Relaxed structures from a DFT study of interstitial Mn in MgO (Fm-3m)

They can include metastable forms and reference structures, such as a clean host or a free molecule. Learned potentials proposed many of the starting structures, and made any amorphous part.

A periodic cell (Mg39MnO39, charge +5, net moment 2 μB), relaxed in HSE06:
79
Lattice="-6.306 4.204 6.306 -6.306 -6.306 4.204 6.306 4.204 6.306" pbc="T T T"
Mg -1.743 -0.334 1.754
O -2.097 -2.148 2.12
O 0.075 -0.004 2.108
Mn -3.151 1.051 3.154
O -2.19 0.106 4.117
O -4.119 2.013 4.093
Mg -4.208 -4.234 4.206
O -4.205 -2.164 4.207
Mg -2.103 -2.225 4.211
Mg 0.13 0.009 4.207
O 0.077 2.104 4.191
Mg 2.137 2.097 4.203
Mg -4.569 -0.346 4.534
Mg -1.738 2.435 4.549
O -4.18 4.163 6.248
Mg -6.174 -4.215 6.297
O -4.182 -4.22 6.293
O -6.326 -2.124 6.294
O -2.129 -2.049 6.263
O -4.209 0.019 6.347
O -0.031 0.045 6.275
O -6.292 2.109 6.283
O 0.017 4.193 6.322
Mg -4.185 -2.177 6.365
Mg -6.384 0.03 6.371
Mg -2.109 0.024 6.42
Mg -4.206 2.11 6.425
O -2.104 2.107 6.366
Mg 0.09 2.11 6.407
O 2.123 2.141 6.359
O -8.403 -2.059 8.385
O -4.189 -2.1 8.386
Mg -2.099 -2.108 8.376
Mg -6.226 -2.034 8.373
Mg -8.416 -0.002 8.405
O -6.308 -0.001 8.405
Mg -4.2 -0.001 8.405
O -2.088 -0.001 8.405
Mg -0.002 -0.002 8.405
Mg -6.228 2.034 8.436
Mg 2.111 1.984 8.431
O -4.19 2.097 8.425
Mg -2.1 2.105 8.435
Mg -4.171 4.206 8.404
O -2.126 4.192 8.421
Mg -0.135 4.197 8.415
O 0.033 2.129 8.452
O 2.191 4.292 8.517
Mg -4.203 -2.112 10.386
O -2.101 -2.109 10.445
Mg -6.386 -0.033 10.44
Mg -2.112 -0.027 10.39
Mg -4.181 2.174 10.445
O -8.425 -0.02 10.504
O -4.212 -0.022 10.462
O -0.036 -0.049 10.535
O -2.126 2.045 10.548
Mg -0.092 1.997 10.517
O -6.323 2.121 10.516
O -4.185 4.217 10.518
Mg -2.14 4.201 10.505
O -0.08 4.212 10.51
O -2.125 6.315 10.492
Mg -0.133 6.31 10.497
Mg -8.431 -2.04 10.583
Mg -4.565 0.34 12.277
Mg -2.128 6.242 12.535
Mg -8.444 0 12.612
O -6.383 -0.011 12.606
Mg -6.4 2.202 12.599
O -4.209 2.16 12.603
Mg -2.107 2.222 12.601
Mg -4.205 4.231 12.605
O -2.116 4.222 12.613
O -2.191 -0.109 12.696
O -6.273 2.073 14.664
Mg -4.196 2.217 14.686
O -4.222 4.202 14.711
Mg -6.215 2.09 16.71

A periodic cell (Mg39MnO39, charge +5, net moment 2 μB), relaxed in HSE06:
79
Lattice="-6.306 4.204 6.306 -6.306 -6.306 4.204 6.306 4.204 6.306" pbc="T T T"
Mg -1.724 -0.289 1.809
O -2.095 -2.132 2.113
O 0.119 -0.022 2.085
Mn -3.155 1.053 3.156
O -2.03 0.121 4.086
Mg -4.21 -4.227 4.193
Mg -2.103 -2.18 4.202
O -4.212 -2.147 4.213
Mg 0.116 0.009 4.199
O 0.122 2.121 4.216
Mg 2.139 2.112 4.224
Mg -4.587 -0.301 4.488
Mg -1.718 2.391 4.495
Mg -6.191 -4.218 6.307
O -4.176 -4.218 6.297
O -6.314 -2.12 6.302
O -2.126 -2.05 6.267
O -4.217 0.007 6.329
O -0.015 0.038 6.282
O -6.304 2.104 6.29
O -2.096 2.106 6.335
O 0.003 4.198 6.317
O -8.338 -4.328 6.419
Mg -4.182 -2.15 6.359
Mg -6.394 0.019 6.367
Mg -2.108 0.024 6.381
Mg -4.205 2.095 6.373
Mg 0.087 2.109 6.399
O 2.125 2.138 6.364
O -8.401 -2.075 8.391
O -4.18 -2.092 8.401
Mg -2.096 -2.097 8.393
Mg -6.218 -2.034 8.393
Mg -8.424 -0.001 8.405
O -6.312 -0.001 8.405
Mg -4.188 -0.001 8.405
O -2.084 -0.001 8.406
Mg -0.001 -0.002 8.404
Mg -6.22 2.033 8.419
Mg 2.106 2.022 8.434
O -4.18 2.09 8.408
Mg -2.097 2.094 8.416
O 0.022 2.119 8.445
Mg -4.168 4.189 8.385
O -2.134 4.194 8.411
Mg -0.12 4.204 8.416
O 2.03 4.315 8.534
O -10.488 -2.14 10.447
Mg -4.204 -2.098 10.437
Mg -6.394 -0.02 10.443
Mg -2.11 -0.028 10.429
O 2.025 6.196 10.382
O -2.097 -2.108 10.476
O -8.439 -0.011 10.497
O -4.217 -0.011 10.48
O -0.015 -0.041 10.53
O -2.126 2.047 10.544
Mg -0.091 2.007 10.513
O -6.314 2.116 10.508
Mg -4.185 2.147 10.451
O -4.175 4.215 10.513
Mg -2.136 4.192 10.507
O -0.12 4.185 10.53
O -2.134 6.314 10.501
Mg -0.121 6.305 10.496
Mg -8.428 -2.056 10.557
Mg -4.585 0.295 12.321
Mg -8.441 0.01 12.608
O -6.425 0.015 12.587
O -4.211 2.142 12.598
Mg -6.396 2.193 12.603
Mg -2.105 2.177 12.61
Mg -4.212 4.222 12.616
O -2.133 4.212 12.619
Mg -2.122 6.258 12.561
O -6.285 2.083 14.673
Mg -4.202 2.178 14.682
O -4.217 4.202 14.711
Mg -6.221 2.09 16.72

A periodic cell (Mg39MnO39, charge +2, net moment 5 μB), relaxed in HSE06:
79
Lattice="-6.306 4.204 6.306 -6.306 -6.306 4.204 6.306 4.204 6.306" pbc="T T T"
O -2.095 -2.112 2.08
Mg -2.013 -0.073 2.053
O 0.037 -0.001 2.069
Mg -4.206 -4.249 4.178
O -4.244 -2.271 4.18
Mg -2.058 -2.182 4.185
Mg -4.729 -0.501 4.181
O -1.852 -0.219 4.177
Mg 0.109 -0.029 4.182
Mn -3.155 1.054 4.157
O 0.195 2.147 4.18
Mg 2.167 2.116 4.182
Mg -1.578 2.611 4.186
O -4.194 0.022 6.073
O -2.1 2.106 6.086
Mg -6.231 -4.233 6.272
O -4.178 -4.217 6.278
Mg -4.167 -2.159 6.285
O -6.305 -2.096 6.279
O -2.098 -2.111 6.279
Mg -2.019 -0.059 6.298
Mg -6.378 0.042 6.29
O 0.032 0.022 6.287
O -6.339 2.116 6.287
Mg 0.076 2.099 6.307
O 2.124 2.135 6.314
Mg -4.284 2.184 6.297
O -8.417 -4.215 6.489
O -2.113 0.037 8.348
O -4.178 2.1 8.343
O -2.121 4.184 8.35
Mg -2.099 -2.081 8.38
O -4.149 -2.037 8.363
O -8.363 -1.922 8.381
Mg -6.133 -1.934 8.373
O -6.244 0.049 8.359
Mg -4.165 0.045 8.379
Mg -0.009 0.003 8.379
Mg -8.403 0.056 8.382
Mg 2.12 2.047 8.377
Mg -6.285 2.11 8.394
Mg -2.114 2.11 8.368
O -0.016 2.115 8.397
Mg -4.192 4.21 8.376
Mg -0.072 4.221 8.358
O 2.105 4.215 8.585
O -10.513 -2.08 10.479
O -6.285 -2.102 10.472
Mg -4.189 -2.098 10.496
O -2.125 -2.088 10.522
Mg -0.015 -2.099 10.472
Mg -8.422 -2.035 10.491
O -8.388 0 10.483
Mg -6.295 0.01 10.486
O -4.19 -0.025 10.517
Mg -2.138 -0.033 10.486
O -0.059 -0.038 10.508
Mg -0.172 1.944 10.493
O -2.155 2.049 10.503
O -6.246 2.061 10.483
Mg -4.204 2.095 10.484
O -4.18 4.197 10.482
Mg -2.165 4.202 10.48
O -0.194 4.173 10.483
O -2.123 6.326 10.487
Mg -0.105 6.348 10.481
O 1.857 6.54 10.483
Mg -8.411 0.004 12.581
O -6.335 -0.009 12.579
Mg -4.289 0.078 12.562
Mg -6.305 2.109 12.586
O -4.205 2.125 12.586
Mg -2.136 2.17 12.583
Mg -4.198 4.213 12.592
O -2.125 4.229 12.588
Mg -2.11 6.312 12.591
O -6.362 2.155 14.688
Mg -4.244 2.195 14.681
O -4.221 4.216 14.689

A periodic cell (Mg39MnO39, charge +5, net moment 2 μB), relaxed in DD-RSH-CAM:
79
Lattice="-6.306 4.204 6.306 -6.306 -6.306 4.204 6.306 4.204 6.306" pbc="T T T"
Mg -1.731 -0.345 1.74
O -2.094 -2.147 2.118
O 0.072 -0.007 2.109
Mn -3.152 1.05 3.154
O -2.198 0.122 4.108
O -4.109 2.005 4.079
Mg -4.208 -4.232 4.206
O -4.204 -2.165 4.209
Mg -2.103 -2.234 4.21
Mg 0.144 0.012 4.207
O 0.074 2.106 4.191
Mg 2.13 2.097 4.201
Mg -4.578 -0.359 4.544
Mg -1.728 2.446 4.562
O -4.184 4.162 6.247
Mg -6.163 -4.219 6.298
O -4.177 -4.221 6.293
O -6.322 -2.125 6.293
O -2.123 -2.047 6.263
O -4.216 0.017 6.346
O -0.038 0.045 6.275
O -6.29 2.111 6.281
O 0.015 4.192 6.326
Mg -4.174 -2.183 6.368
Mg -6.394 0.036 6.375
Mg -2.115 0.026 6.428
Mg -4.205 2.109 6.434
O -2.103 2.109 6.366
Mg 0.097 2.109 6.414
O 2.124 2.141 6.36
O -8.401 -2.059 8.386
O -4.19 -2.1 8.383
Mg -2.1 -2.109 8.378
Mg -6.222 -2.031 8.368
Mg -8.414 -0.001 8.405
O -6.307 -0.002 8.405
Mg -4.199 -0.001 8.405
O -2.088 -0.001 8.405
Mg 0 -0.002 8.405
Mg -6.223 2.029 8.443
Mg 2.112 1.975 8.433
O -4.19 2.097 8.427
Mg -2.101 2.106 8.432
Mg -4.176 4.206 8.405
O -2.131 4.193 8.421
Mg -0.146 4.197 8.419
O 0.034 2.129 8.452
O 2.201 4.3 8.53
Mg -4.206 -2.112 10.375
O -2.105 -2.112 10.444
Mg -6.391 -0.039 10.435
Mg -2.114 -0.029 10.382
Mg -4.177 2.18 10.443
O -8.424 -0.023 10.504
O -4.214 -0.021 10.463
O -0.036 -0.047 10.536
O -2.126 2.044 10.548
Mg -0.098 1.991 10.516
O -6.324 2.123 10.518
O -4.176 4.218 10.517
Mg -2.132 4.202 10.504
O -0.075 4.212 10.513
O -2.132 6.314 10.491
Mg -0.146 6.31 10.494
Mg -8.439 -2.038 10.588
Mg -4.577 0.355 12.266
Mg -2.131 6.239 12.529
Mg -8.439 -0.001 12.613
O -6.381 -0.012 12.603
Mg -6.401 2.209 12.601
O -4.203 2.161 12.601
Mg -2.101 2.231 12.601
Mg -4.209 4.229 12.604
O -2.12 4.224 12.613
O -2.202 -0.124 12.705
O -6.272 2.071 14.665
Mg -4.195 2.225 14.684
O -4.219 4.202 14.711
Mg -6.212 2.093 16.704

A periodic cell (Mg39MnO39, charge +4, net moment 3 μB), relaxed in DD-RSH-CAM:
79
Lattice="-6.306 4.204 6.306 -6.306 -6.306 4.204 6.306 4.204 6.306" pbc="T T T"
O -2.09 -2.123 2.071
Mg -2.143 0.003 2.121
O 0.026 -0.031 2.104
O -4.139 2.239 4.141
O -4.162 -2.102 4.161
Mg -1.995 -2.055 4.161
Mg -4.202 -0.078 4.168
O -2.104 -0.005 4.163
Mg 0.039 -0.009 4.168
Mg -2.011 2.03 4.159
O 0.024 2.116 4.157
Mg 2.13 2.092 4.179
Mg -3.827 -3.945 4.467
O -4.194 0.007 6.241
Mg -2.158 -0.012 6.2
O 0.012 -0.014 6.201
Mg 0.027 2.167 6.195
Mg -6.3 -4.197 6.302
O -4.159 -4.219 6.314
O -6.279 -2.102 6.29
Mg -4.194 -2.057 6.333
O -2.074 -2.115 6.284
Mg -6.292 -0.024 6.274
O -6.287 2.023 6.281
Mg -4.175 2.056 6.31
O -2.085 2.101 6.261
O 2.103 2.07 6.293
Mg -2.031 4.19 6.312
O 4.182 4.17 6.273
Mg -6.578 3.863 6.558
Mg -0.283 0.28 8.034
O -8.531 -2.157 8.332
O -2.128 -0.01 8.347
Mg -6.204 -2.1 8.365
O -4.181 -2.107 8.382
Mg -2.162 -2.116 8.377
Mg -8.338 0.018 8.361
O -6.289 -0.038 8.379
Mg -4.192 -0.005 8.377
Mg -6.275 2.014 8.439
O -4.197 2.121 8.353
O 0.021 2.128 8.352
Mg -2.142 2.166 8.376
Mg 2.124 2.16 8.361
O -2.103 4.216 8.367
Mg 0.02 4.205 8.376
O 2.11 4.2 8.392
Mg -4.184 4.207 8.462
Mg 0.951 -0.925 9.544
O -10.458 -2.12 10.288
O -6.291 -2.105 10.45
Mg -4.176 2.088 10.408
Mg -4.193 -2.114 10.472
O -8.301 -0.006 10.481
Mg -6.26 -0.025 10.488
O -4.183 0.008 10.476
Mg -2.121 0.002 10.487
O -6.245 2.089 10.498
O -2.107 2.105 10.466
Mg 0.005 2.122 10.478
O -4.178 4.176 10.501
Mg -2.08 4.188 10.489
O 0.038 4.199 10.473
Mg -0.005 6.246 10.487
O -2.062 6.31 10.504
O -0.082 0.078 10.562
Mg -4.18 -0.075 12.514
Mg -6.318 2.075 12.544
Mg -2.011 2.08 12.504
Mg -4.182 4.214 12.536
O -6.256 -0.003 12.609
O -2.096 -0.016 12.59
O -2.101 4.163 12.589
Mg -2.155 6.215 12.576
Mg -8.303 -0.016 12.665
O -4.142 2.043 12.729
Mn -4.033 1.948 14.538
O -4.149 3.999 14.65
O -6.099 2.07 14.665

A periodic cell (Mg39MnO39, charge +3, net moment 4 μB), relaxed in DD-RSH-CAM:
79
Lattice="-6.306 4.204 6.306 -6.306 -6.306 4.204 6.306 4.204 6.306" pbc="T T T"
O -2.098 -2.132 2.069
Mg -2.146 0.01 2.125
O -0.004 -0.027 2.113
O -4.132 2.224 4.129
O -4.159 -2.111 4.152
Mg -2.017 -2.063 4.163
Mg -4.202 -0.041 4.168
O -2.107 0.003 4.165
Mg 0.036 -0.01 4.167
Mg -1.993 2.05 4.17
O 0.039 2.095 4.166
Mg 2.127 2.091 4.181
Mg -3.864 -3.981 4.478
O -4.2 0.015 6.242
Mg -2.167 -0.006 6.202
O -0.005 -0.005 6.213
Mg 0.036 2.151 6.216
Mg -6.288 -4.2 6.299
O -4.162 -4.204 6.334
O -6.26 -2.107 6.265
Mg -4.193 -2.058 6.341
O -2.095 -2.108 6.275
Mg -6.284 -0.017 6.267
O -6.292 2.041 6.282
Mg -4.179 2.085 6.313
O -2.085 2.103 6.271
O 2.109 2.057 6.297
Mg -2.028 4.195 6.306
O 4.159 4.174 6.3
Mg -6.589 3.895 6.552
Mg -0.305 0.232 8.07
O -8.33 -2.146 8.373
Mg -6.244 -2.104 8.373
O -4.186 -2.106 8.388
Mg -2.135 -2.115 8.385
Mg -8.317 -0.01 8.365
O -6.276 -0.021 8.379
Mg -4.201 -0.001 8.385
O -2.16 0.01 8.35
Mg -6.278 2.024 8.442
O -4.206 2.116 8.37
O 0.028 2.103 8.354
Mg -2.152 2.16 8.381
Mg 2.125 2.16 8.361
Mg -4.187 4.203 8.423
O -2.084 4.212 8.378
Mg 0.02 4.205 8.379
O 2.11 4.204 8.393
Mg 0.99 -1.004 9.499
O -10.486 -2.086 10.462
O -6.275 -2.107 10.482
Mg -4.198 -2.111 10.468
O -8.314 0 10.494
Mg -6.266 -0.019 10.491
O -4.188 -0.005 10.472
Mg -2.12 0.003 10.479
O -0.037 0.047 10.521
O -6.275 2.092 10.487
Mg -4.183 2.092 10.453
O -2.08 2.099 10.455
Mg 0.026 2.112 10.466
O -4.179 4.187 10.482
Mg -2.078 4.189 10.477
O 0.04 4.206 10.47
O -2.074 6.299 10.507
Mg -0.01 6.28 10.489
Mg -4.189 -0.056 12.502
Mg -6.321 2.086 12.548
Mg -1.989 2.087 12.492
Mg -4.184 4.187 12.519
O -6.266 0.004 12.612
O -2.086 -0.002 12.582
O -4.179 2.054 12.561
O -2.086 4.159 12.577
Mg -2.154 6.212 12.58
Mg -8.313 -0.012 12.665
Mn -3.938 1.942 14.459
O -4.107 3.934 14.614
O -6.31 2.118 14.699

A periodic cell (Mg39MnO39, charge +2, net moment 5 μB), relaxed in DD-RSH-CAM:
79
Lattice="-6.306 4.204 6.306 -6.306 -6.306 4.204 6.306 4.204 6.306" pbc="T T T"
O -2.092 -2.12 2.076
Mg -2.023 -0.08 2.062
O 0.035 -0.003 2.071
Mg -4.704 -0.48 4.102
Mg -4.208 -4.239 4.179
O -4.259 -2.262 4.174
Mg -2.055 -2.173 4.183
O -1.866 -0.21 4.178
Mg 0.097 -0.033 4.18
Mn -3.153 1.056 4.177
Mg 2.159 2.118 4.182
O 0.184 2.159 4.181
Mg -1.6 2.593 4.254
O -4.106 0.108 5.93
O -2.083 2.122 6.136
Mg -6.227 -4.24 6.296
O -4.179 -4.215 6.279
Mg -4.16 -2.163 6.257
O -6.303 -2.095 6.279
O -2.098 -2.111 6.277
Mg -2.014 -0.058 6.292
Mg -6.383 0.049 6.264
O 0.031 0.019 6.287
O -6.338 2.117 6.285
Mg 0.081 2.099 6.314
O 2.123 2.128 6.308
Mg -4.28 2.195 6.294
Mg 2.115 4.207 6.314
O -8.502 -4.299 6.627
O -4.151 -2.02 8.341
O -6.225 0.047 8.338
O -2.118 0.031 8.343
O -4.176 2.095 8.342
Mg -2.111 2.111 8.347
Mg -0.079 4.22 8.348
Mg -2.104 -2.087 8.373
O -8.35 -1.93 8.386
Mg -6.133 -1.937 8.364
Mg -8.401 0.048 8.381
Mg -4.163 0.049 8.428
Mg -0.009 -0.001 8.377
Mg 2.12 2.034 8.365
Mg -6.281 2.106 8.388
O -0.017 2.106 8.396
Mg -4.192 4.21 8.38
O -2.121 4.19 8.354
O 2.086 4.196 8.527
Mg -2.14 -0.038 10.44
O -10.516 -2.071 10.484
O -6.285 -2.093 10.471
O -2.127 -2.084 10.524
Mg -0.022 -2.094 10.478
Mg -8.422 -2.023 10.501
O -8.384 0.006 10.483
Mg -6.295 0.013 10.489
O -4.185 -0.019 10.524
O -0.078 -0.035 10.527
Mg -0.171 1.948 10.502
O -2.153 2.032 10.524
O -6.244 2.059 10.481
Mg -4.199 2.099 10.493
O -4.179 4.196 10.481
Mg -2.155 4.201 10.48
O -0.18 4.16 10.481
O -2.123 6.327 10.487
Mg -0.093 6.351 10.482
O 1.871 6.53 10.484
Mg -8.409 0.008 12.585
O -6.334 -0.006 12.579
Mg -4.29 0.071 12.574
Mg -6.304 2.108 12.586
O -4.204 2.124 12.589
Mg -2.141 2.174 12.608
Mg -4.201 4.208 12.587
O -2.125 4.227 12.588
Mg -2.111 6.312 12.588
O -6.365 2.157 14.691
Mg -4.248 2.185 14.683
O -4.225 4.21 14.689

A periodic cell (Mg39MnO39, charge +1, net moment 4 μB), relaxed in DD-RSH-CAM:
79
Lattice="-6.306 4.204 6.306 -6.306 -6.306 4.204 6.306 4.204 6.306" pbc="T T T"
Mg -2.002 -0.085 2.018
O -2.088 -2.119 2.088
O 0.037 -0.004 2.077
Mn -3.145 1.059 3.963
Mg -4.211 -4.23 4.199
O -4.248 -2.242 4.207
Mg -2.056 -2.162 4.204
O -1.852 -0.22 4.21
Mg 0.09 -0.026 4.201
Mg 2.152 2.109 4.206
O 0.164 2.157 4.203
Mg -4.66 -0.445 4.329
Mg -1.631 2.56 4.343
Mg -6.267 -4.223 6.29
O -4.183 -4.214 6.303
Mg -4.172 -2.166 6.337
O -6.302 -2.097 6.298
O -2.1 -2.112 6.306
Mg -6.379 0.033 6.338
O -4.231 -0.019 6.252
Mg -2.052 -0.027 6.289
O 0.033 0.02 6.309
O -6.33 2.111 6.307
O -2.056 2.144 6.259
O 2.129 2.112 6.32
Mg -4.243 2.153 6.285
Mg 2.123 4.209 6.316
O 4.206 4.202 6.303
Mg 0.086 2.1 6.356
O -4.158 -2.065 8.402
Mg -2.096 -2.078 8.401
O -8.348 -1.951 8.406
Mg -6.154 -1.96 8.394
Mg -8.404 0.039 8.405
O -6.265 0.037 8.393
Mg -4.164 0.037 8.381
O -2.102 0.026 8.375
Mg -0.006 0.001 8.395
Mg -6.274 2.104 8.406
O -4.184 2.112 8.365
Mg -2.106 2.112 8.376
O 0 2.108 8.419
Mg 2.121 2.076 8.402
Mg -4.194 4.212 8.393
O -2.107 4.209 8.39
Mg -0.028 4.218 8.388
O 2.098 4.205 8.442
O -10.502 -2.074 10.504
O -6.288 -2.095 10.49
Mg -8.411 -2.024 10.548
O -8.393 0.011 10.509
Mg -6.297 0.011 10.494
O -4.198 -0.005 10.498
Mg -2.128 -0.025 10.507
O -0.034 -0.027 10.509
Mg -0.14 1.968 10.499
O -6.24 2.062 10.5
Mg -4.191 2.104 10.484
O -2.135 2.071 10.502
O -4.182 4.201 10.498
Mg -2.14 4.197 10.498
O -0.151 4.161 10.511
O -2.112 6.317 10.504
Mg -0.077 6.345 10.499
O 1.865 6.542 10.515
Mg -4.291 0.089 12.525
Mg -8.401 0.008 12.609
O -6.326 0.002 12.589
O -2.093 0.001 12.643
Mg -6.31 2.121 12.602
O -4.202 2.125 12.593
Mg -2.12 2.131 12.599
Mg -4.193 4.205 12.609
O -2.118 4.216 12.608
Mg -2.104 6.303 12.598
O -6.355 2.157 14.7
Mg -4.233 2.178 14.701
O -4.208 4.214 14.707
Mg -6.301 2.107 16.785

A periodic cell (Mg39MnO39, net moment 3 μB), relaxed in DD-RSH-CAM:
79
Lattice="-6.306 4.204 6.306 -6.306 -6.306 4.204 6.306 4.204 6.306" pbc="T T T"
Mg -2.027 -0.067 2
O -2.093 -2.137 2.062
O 0.047 -0.005 2.055
Mn -3.094 1.113 3.903
O -1.867 -0.242 4.08
Mg -4.222 -4.229 4.198
O -4.237 -2.227 4.22
Mg -2.06 -2.16 4.188
Mg 0.065 -0.015 4.184
Mg 2.139 2.101 4.207
O 0.146 2.152 4.216
Mg -4.598 -0.389 4.37
Mg -1.644 2.549 4.606
Mg -2.109 0.036 6.238
Mg -4.179 2.096 6.232
Mg -6.324 -4.223 6.301
O -4.201 -4.214 6.305
Mg -4.193 -2.169 6.347
O -6.321 -2.121 6.303
O -2.108 -2.097 6.292
Mg -6.377 0.012 6.343
O 0.018 0.025 6.295
O -6.315 2.1 6.284
O 2.131 2.091 6.315
Mg 2.115 4.202 6.306
O -4.315 -0.105 6.354
Mg 0.117 2.106 6.428
O -1.915 2.282 6.492
O -4.168 -2.093 8.417
Mg -2.102 -2.067 8.387
O -8.351 -1.966 8.417
Mg -6.179 -1.98 8.386
Mg -8.411 0.026 8.398
O -6.296 0.033 8.407
Mg -4.183 0.027 8.387
O -2.112 0.023 8.383
Mg -0.017 -0.001 8.389
Mg -6.276 2.106 8.387
O -4.188 2.109 8.373
Mg -2.093 2.127 8.428
Mg 2.125 2.083 8.415
Mg -4.195 4.206 8.387
Mg -0.007 4.218 8.402
O 2.06 4.158 8.375
O -2.103 4.258 8.442
O 0.035 2.094 8.466
O 1.848 6.533 10.384
O -10.487 -2.089 10.49
O -6.276 -2.07 10.487
O -2.098 -2.119 10.481
O -8.405 0.02 10.513
Mg -6.295 0.015 10.491
O -4.203 -0.003 10.475
Mg -2.118 -0.024 10.485
O -0.012 -0.033 10.488
Mg -0.105 1.983 10.515
O -6.245 2.066 10.493
Mg -4.194 2.105 10.486
O -2.125 2.09 10.486
O -4.194 4.202 10.493
Mg -2.135 4.201 10.508
O -0.13 4.165 10.52
O -2.111 6.324 10.506
Mg -0.072 6.345 10.483
Mg -8.4 -1.989 10.618
O -2.089 0.006 12.497
Mg -4.275 0.065 12.508
Mg -8.413 0.025 12.621
O -6.347 0.011 12.569
Mg -6.316 2.128 12.595
O -4.203 2.136 12.575
Mg -2.116 2.077 12.606
Mg -4.19 4.198 12.599
O -2.114 4.203 12.601
Mg -2.102 6.298 12.593
O -6.355 2.157 14.693
Mg -4.219 2.16 14.686
O -4.207 4.206 14.7
Mg -6.288 2.094 16.779

A periodic cell (Mg39MnO39, charge -1, net moment 4 μB), relaxed in DD-RSH-CAM:
79
Lattice="-6.306 4.204 6.306 -6.306 -6.306 4.204 6.306 4.204 6.306" pbc="T T T"
Mg -1.999 -0.086 2.04
O -2.102 -2.141 2.102
O 0.073 -0.066 2.094
Mg -4.189 -4.236 4.154
O -4.203 -2.134 4.231
Mg -2.119 -2.101 4.196
O -2.069 -0.037 4.245
Mg 0.003 -0.001 4.195
Mg 2.137 2.098 4.213
Mg -4.273 -0.087 4.299
O 0.122 2.11 4.252
O -4.474 1.9 4.508
Mg -1.755 2.287 4.545
Mg -6.209 -4.246 6.266
O -4.182 -4.211 6.289
O -6.287 -2.138 6.315
Mg -4.2 -2.128 6.318
O -2.134 -2.095 6.322
Mg -6.343 -0.034 6.313
Mg -2.128 0.017 6.323
O -0.062 0.073 6.322
O 2.126 2.077 6.319
O 4.205 4.145 6.261
O -4.184 4.18 6.307
O -4.209 -0.068 6.373
O -6.378 2.081 6.362
Mg -4.244 2.072 6.38
O -2.063 2.12 6.422
Mg 0.091 2.107 6.412
Mg -2.089 4.241 6.383
O 0.046 4.199 6.356
Mg 2.125 4.209 6.363
Mg -6.22 -2.069 8.417
O -4.183 -2.122 8.42
Mg -2.109 -2.12 8.42
Mg -8.42 -0.034 8.383
O -6.296 -0.001 8.383
Mg -4.197 -0.017 8.397
O -2.097 -0.019 8.416
Mg 0.036 -0.028 8.407
Mg -6.32 2.075 8.399
O -4.19 2.097 8.39
Mg -2.069 2.091 8.434
O 0.018 2.078 8.439
Mg 2.126 2.073 8.44
O 2.108 4.066 8.425
Mg -4.187 4.208 8.381
O -2.096 4.199 8.421
Mg 0.044 4.208 8.44
O -8.223 -2.017 8.584
Mn 3.057 5.916 9.355
Mg -6.412 -0.017 10.411
O -4.268 0.014 10.386
O 0.08 -0.029 10.439
Mg -4.214 2.224 10.384
O -4.191 4.258 10.436
O -8.438 0.012 10.518
Mg -2.084 -0.036 10.462
O -6.367 2.087 10.45
O -2.118 2.072 10.494
Mg -0.012 2.053 10.52
O -0.054 4.129 10.523
Mg -2.104 4.166 10.522
O -2.104 6.283 10.51
Mg -0.057 6.276 10.526
Mg -4.631 0.49 12.196
O -4.493 2.363 12.338
O -1.775 -0.202 12.35
Mg -8.432 -0.001 12.614
O -6.44 0.016 12.556
Mg -2.126 1.911 12.647
Mg -6.442 2.237 12.603
Mg -4.202 4.231 12.598
O -2.115 4.167 12.608
Mg -2.108 6.274 12.617
Mg 0.022 8.384 12.585
Mg -4.164 1.92 14.665
O -6.324 2.083 14.693
O -4.183 4.182 14.689

A periodic cell (Mg39MnO39, charge -1, net moment 4 μB), relaxed in DD-RSH-CAM:
79
Lattice="-6.306 4.204 6.306 -6.306 -6.306 4.204 6.306 4.204 6.306" pbc="T T T"
Mg -2.001 -0.121 2.027
O -2.094 -2.147 2.105
O 0.054 -0.055 2.095
Mg -4.194 -4.231 4.169
O -4.2 -2.139 4.231
Mg -2.112 -2.107 4.203
O -2.066 -0.023 4.245
Mg 0.013 -0.008 4.194
O 0.126 2.103 4.245
Mg 2.138 2.095 4.214
Mg -4.285 -0.119 4.301
O -4.425 1.966 4.474
Mg -1.729 2.239 4.571
Mg -6.211 -4.236 6.27
O -4.18 -4.213 6.294
O -6.285 -2.129 6.311
Mg -4.197 -2.13 6.322
O -2.13 -2.092 6.315
Mg -6.336 -0.029 6.313
Mg -2.123 0.007 6.331
O -0.04 0.061 6.318
O 2.129 2.078 6.321
Mg -6.284 4.181 6.284
O -4.189 4.188 6.311
O 0.026 4.194 6.335
Mg 2.122 4.199 6.346
O 4.211 4.157 6.274
O -4.21 -0.053 6.358
O -6.363 2.078 6.351
Mg -4.24 2.082 6.382
O -2.067 2.11 6.427
Mg 0.101 2.104 6.419
Mg -2.103 4.231 6.372
Mg -6.233 -2.08 8.404
O -4.184 -2.122 8.416
Mg -2.109 -2.12 8.418
Mg -8.427 -0.036 8.38
O -6.315 -0.015 8.38
Mg -4.198 -0.019 8.392
O -2.096 -0.019 8.413
Mg 0.023 -0.021 8.414
Mg -6.311 2.071 8.399
O -4.198 2.099 8.394
Mg -2.074 2.091 8.434
O 0.019 2.079 8.441
Mg 2.127 2.069 8.438
O 2.111 4.075 8.424
Mg -4.192 4.209 8.388
O -2.1 4.197 8.42
Mg 0.03 4.201 8.435
O -8.3 -2.083 8.508
Mn 3.073 5.939 9.371
Mg -6.426 -0.029 10.394
O -4.255 0.007 10.377
Mg -4.205 2.216 10.395
O -8.439 -0.002 10.5
Mg -2.08 -0.034 10.463
O 0.063 -0.028 10.456
O -6.343 2.082 10.475
O -2.115 2.078 10.497
Mg -0.011 2.055 10.52
O -0.039 4.148 10.524
O -4.195 4.242 10.455
Mg -2.102 4.179 10.511
O -2.106 6.286 10.513
Mg -0.054 6.281 10.528
Mg -4.664 0.441 12.161
O -1.814 -0.138 12.396
O -4.407 2.311 12.417
Mg -8.434 -0.003 12.614
O -6.448 0.012 12.565
Mg -2.119 2.006 12.616
Mg -6.427 2.231 12.612
Mg -4.207 4.229 12.593
O -2.113 4.163 12.605
Mg -2.105 6.27 12.61
Mg -4.194 2.013 14.682
O -6.32 2.087 14.697
O -4.189 4.176 14.694
